Relaxed structures: LaInGa

In LaInGa, every La atom was replaced by Sr, Y or Lu. Each began in the structure of LaInGa, and the atoms and the lattice relaxed within its symmetry.

LaInGa (P3m1), relaxed in AM05 (Quantum ESPRESSO):
{"group": "P3m1", "cell": {"a": 4.532, "c": 4.341}, "sites": [["Ga", "1a", 0, 0, 0.5765], ["In", "1c", "2/3", "1/3", 0.4825], ["La", "1b", "1/3", "2/3", 0.0041]]}

LaInGa (P3m1), relaxed in BEEF-vdW (VASP):
{"group": "P3m1", "cell": {"a": 4.65, "c": 4.409}, "sites": [["Ga", "1a", 0, 0, 0.6004], ["In", "1c", "2/3", "1/3", 0.4638], ["La", "1b", "1/3", "2/3", 0.9989]]}

LaInGa (P3m1), relaxed in r2SCAN (GPAW):
{"group": "P3m1", "cell": {"a": 4.532, "c": 4.525}, "sites": [["Ga", "1a", 0, 0, 0.5687], ["In", "1c", "2/3", "1/3", 0.4875], ["La", "1b", "1/3", "2/3", 0.0068]]}

LaInGa (P3m1), relaxed in HSE06 (our DFT code):
{"group": "P3m1", "cell": {"a": 4.548, "c": 4.497}, "sites": [["Ga", "1a", 0, 0, 0.5667], ["In", "1c", "2/3", "1/3", 0.4899], ["La", "1b", "1/3", "2/3", 0.0065]]}

SrInGa (P3m1), unstable to distortion according to a learned potential, relaxed in BEEF-vdW (VASP):
{"group": "P3m1", "cell": {"a": 4.708, "c": 4.758}, "sites": [["Ga", "1a", 0, 0, 0.552], ["In", "1c", "2/3", "1/3", 0.4974], ["Sr", "1b", "1/3", "2/3", 0.0137]]}

YInGa (P3m1), unstable to distortion according to a learned potential, relaxed in AM05 (Quantum ESPRESSO):
{"group": "P3m1", "cell": {"a": 4.613, "c": 3.572}, "sites": [["Ga", "1a", 0, 0, 0.557], ["In", "1c", "2/3", "1/3", 0.4942], ["Y", "1b", "1/3", "2/3", 0.0119]]}

YInGa (P3m1), unstable to distortion according to a learned potential, relaxed in BEEF-vdW (VASP):
{"group": "P3m1", "cell": {"a": 4.704, "c": 3.69}, "sites": [["Ga", "1a", 0, 0, 0.6045], ["In", "1c", "2/3", "1/3", 0.4585], ["Y", "1b", "1/3", "2/3", 0]]}

YInGa (P3m1), unstable to distortion according to a learned potential, relaxed in r2SCAN (GPAW) (doubtful: it relaxed to a cell whose proportions differ from the given one's by over 8%):
{"group": "P3m1", "cell": {"a": 4.453, "c": 4.113}, "sites": [["Ga", "1a", 0, 0, 0.6053], ["In", "1c", "2/3", "1/3", 0.4585], ["Y", "1b", "1/3", "2/3", 0.9993]]}

YInGa (P3m1), unstable to distortion according to a learned potential, relaxed in HSE06 (our DFT code) (doubtful: it relaxed to a cell whose proportions differ from the given one's by over 8%):
{"group": "P3m1", "cell": {"a": 4.545, "c": 3.91}, "sites": [["Ga", "1a", 0, 0, 0.6058], ["In", "1c", "2/3", "1/3", 0.458], ["Y", "1b", "1/3", "2/3", 0.9993]]}

LuInGa (P-6m2), relaxed in BEEF-vdW (VASP):
{"group": "P-6m2", "cell": {"a": 4.816, "c": 3.368}, "sites": [["Ga", "1f", "2/3", "1/3", 0.5], ["In", "1d", "1/3", "2/3", 0.5], ["Lu", "1a", 0, 0, 0]]}

LuInGa (P-6m2), relaxed in r2SCAN (GPAW):
{"group": "P-6m2", "cell": {"a": 4.63, "c": 3.454}, "sites": [["Ga", "1f", "2/3", "1/3", 0.5], ["In", "1d", "1/3", "2/3", 0.5], ["Lu", "1a", 0, 0, 0]]}

LuInGa (P-6m2), relaxed in HSE06 (our DFT code):
{"group": "P-6m2", "cell": {"a": 4.761, "c": 3.35}, "sites": [["Ga", "1f", "2/3", "1/3", 0.5], ["In", "1d", "1/3", "2/3", 0.5], ["Lu", "1a", 0, 0, 0]]}

YInGa (P3m1), held on the lattice of LaInGa, relaxed in PBEsol (our DFT code):
{"group": "P3m1", "cell": {"a": 4.531, "c": 4.351}, "sites": [["Ga", "1a", 0, 0, 0.6188], ["In", "1c", "2/3", "1/3", 0.4513], ["Y", "1b", "1/3", "2/3", 0.993]]}

YInGa (P3m1), held on the lattice of LaInGa, relaxed in BEEF-vdW (VASP):
{"group": "P3m1", "cell": {"a": 4.653, "c": 4.403}, "sites": [["Ga", "1a", 0, 0, 0.6376], ["In", "1c", "2/3", "1/3", 0.4383], ["Y", "1b", "1/3", "2/3", 0.9872]]}

YInGa (P3m1), held on the lattice of LaInGa, relaxed in r2SCAN (GPAW):
{"group": "P3m1", "cell": {"a": 4.532, "c": 4.526}, "sites": [["Ga", "1a", 0, 0, 0.6119], ["In", "1c", "2/3", "1/3", 0.4552], ["Y", "1b", "1/3", "2/3", 0.9961]]}

YInGa (P3m1), held on the lattice of LaInGa, relaxed in HSE06 (our DFT code):
{"group": "P3m1", "cell": {"a": 4.548, "c": 4.497}, "sites": [["Ga", "1a", 0, 0, 0.6108], ["In", "1c", "2/3", "1/3", 0.4571], ["Y", "1b", "1/3", "2/3", 0.9951]]}
